Relaxed structures: PbO2

In PbO2, every Pb atom was replaced by Ge, Mo, Hf or W. Each began in the structure of PbO2, and the atoms and the lattice relaxed within its symmetry.

MoO2 (P42/mnm), spin-polarized, relaxed in LAK (VASP):
{"group": "P4_2/mnm", "cell": {"a": 4.682, "c": 3.226}, "sites": [["Mo", "2a", 0, 0, 0], ["O", "4f", 0.1952, 0.8048, 0.5]]}

MoO2 (P42/mnm), held on the lattice of PbO2, spin-polarized, relaxed in r2SCAN (VASP):
{"group": "P4_2/mnm", "cell": {"a": 4.993, "c": 3.414}, "sites": [["Mo", "2a", 0, 0, 0], ["O", "4f", 0.19, 0.81, 0.5]]}

MoO2 (P42/mnm), held on the lattice of PbO2, spin-polarized, relaxed in PBEsol (VASP):
{"group": "P4_2/mnm", "cell": {"a": 4.999, "c": 3.414}, "sites": [["Mo", "2a", 0, 0, 0], ["O", "4f", 0.1874, 0.8126, 0.5]]}

MoO2 (P42/mnm), held on the lattice of PbO2, spin-polarized, relaxed in LAK (VASP):
{"group": "P4_2/mnm", "cell": {"a": 5.046, "c": 3.437}, "sites": [["Mo", "2a", 0, 0, 0], ["O", "4f", 0.1898, 0.8102, 0.5]]}
